Crystal record: Zr2Ta3Al (Cmmm)

This crystal was built from Ta5Al (Cmmm) by replacing 40% of the Ta by Zr in an ordered pattern.

We optimised the atoms and lattice with plane-wave r2SCAN, keeping the symmetry. For comparison we relaxed it with the hybrid HSE06, PBEsol and the machine-learned potential PET-MAD-S 1.6.

Computing times, on virtual CPUs of a shared AMD EPYC server
Method | k-points | One run
r2SCAN | 8×8×10 | 64 s on 1 CPU
PBEsol | 8×8×10 | 46 s on 1 CPU
r2SCAN+rVV10 | 8×8×10 | 38 s on 1 CPU
HSE06 | 7×7×8 | 51 s on 6 CPUs
PET-MAD-S 1.6 | n/a | under 1 s on 1 CPU
One run is the wall time to compute the 6-atom cell from scratch, at fixed geometry with those k-points, plus any analysis of its bands, orbitals and charges, which differs between methods.

The cell's proportions changed by 61% as it relaxed. HSE06 tends to make a metal's bands too wide and its moments too large, so a GGA is often nearer to measurement. The density of states is a broadened average over interpolated bands, and can be 20% or more from the value at the Fermi level itself.

The crystal is orthorhombic (Cmmm). Its primitive cell in extended XYZ format, in Å:
6
Lattice="1.8875 -6.6894 0 1.8875 6.6894 0 0 0 4.5489" pbc="T T T"
Al 1.887 0 2.274
Ta 0 0 0
Ta 1.887 -2.21 0
Ta 1.887 2.21 0
Zr 1.887 -4.542 2.274
Zr 1.887 4.542 2.274

Property | r2SCAN | HSE06 | PBEsol | PET-MAD-S 1.6
Formation energy (eV/atom) | 0.000 | 0.000 | −0.001 | −0.045
Volume per atom (Å³) | 19.14 | 19.15 | 18.63 | 19.11
Bulk modulus (GPa) | n/a | 145 | 149 | 126
Density of states within 0.4 eV of E_F (states/eV per atom) | 1.11 | 0.92 | 1.14 | n/a
Shear modulus (GPa) | n/a | n/a | 35 | 49
Debye temperature from elasticity (K) | n/a | n/a | 223 | 266

It has no band gap in r2SCAN, and the states at the Fermi level are mainly Ta d and Zr d. It has none in HSE06 either. The force field EAM has no result, as it relaxes the crystal to another structure.

At 0 K, r2SCAN finds no imaginary vibration at the zone centre.